FeCoPt2Ni2 (P-6m2)

This crystal was derived from CoPtNi (P-6m2) by making a 1 + 1 superlattice of Co and Fe (0001) planes.

Method
The geometry is from PBEsol (VASP, 450 eV cutoff) under symmetry constraints. Values from the machine-learned potential MACE-MPA-0 follow a separate relaxation.

Computing times, on virtual CPUs of a shared AMD EPYC server
Method | k-points | One run
PBEsol (VASP) | 12×12×8 | not given
v2-sregTM (VASP) | 12×12×8 | not given
r2SCAN (Quantum ESPRESSO) | 12×12×8 | 24 min on 16 CPUs
MACE-MPA-0 | n/a | under 1 s on 1 CPU
PBEsol+DMFT (w2dynamics) | 12×12×8 | not given
One run is the wall time to compute the 6-atom cell from scratch, at fixed geometry with those k-points, plus any analysis of its bands, orbitals and charges, which differs between methods. DMFT's k-points and times are for primitive cells, which can have fewer atoms, and one run covers its bands and all the iterations of its loop.

The anisotropy is the energy with the spins across an axis, as a mean over such directions, less that with them along it. Here that axis is the crystal's main axis of symmetry. It is the spin-orbit part alone, with no dipolar or shape energy, for a perfectly ordered crystal at 0 K, from the magnetic force theorem on a finer k-mesh than the one listed (in the first method, 18×18×13). In tests on 17 metals, PBEsol gave the measured sign for 16, but came within a factor of two for only 10. Bulk FeCoPt2Ni2 (1 + 1 superlattice) was computed with parallel spins. At its relaxed geometry under PBEsol, the lower of two antiparallel starts ends about 55 meV per magnetic atom higher, and no other order was tried.

Structure
data_FeCoPt2Ni2
_symmetry_space_group_name_H-M 'P-6m2'
_symmetry_Int_Tables_number 187
_cell_length_a 4.057
_cell_length_b 4.057
_cell_length_c 5.192
_cell_angle_alpha 90
_cell_angle_beta 90
_cell_angle_gamma 120
loop_
_atom_site_label
_atom_site_fract_x
_atom_site_fract_y
_atom_site_fract_z
Fe1 0 0 0
Co1 0 0 0.5
Ni1 0.3333 0.6667 0
Ni2 0.3333 0.6667 0.5
Pt1 0.6667 0.3333 0.2511

Properties
Formation energy (eV/atom): PBEsol gives −0.059, MACE-MPA-0 gives −0.058
Spin moment per atom (μB): PBEsol gives 1.14
Volume per atom (Å³): PBEsol gives 12.33, MACE-MPA-0 gives 12.96
Magnetocrystalline anisotropy (positive for an easy axis), in meV/atom: PBEsol gives −2.253

It has no band gap in PBEsol, and the states at the Fermi level are mainly Ni d and Co d. RPA@PBEsol in the program VASP has no result, as its orbitals don't keep the cell's spin state. Dynamical mean-field theory (PBEsol+DMFT in w2dynamics; U = 7.3 eV and J = 0.88 eV on Co d; U = 6.6 eV and J = 0.82 eV on Fe d; U = 8.5 eV and J = 0.93 eV on Ni d) describes the paramagnet at 600 K. Such results depend on U and J. The paramagnet is a bad metal, in which d electrons of Fe scatter too strongly to form quasiparticles, so it has no mass enhancement. It has unscreened d moments of up to 2.7 μB.

Stability
At 0 K, MACE-MPA-0 finds no imaginary vibration in a supercell of 48 atoms.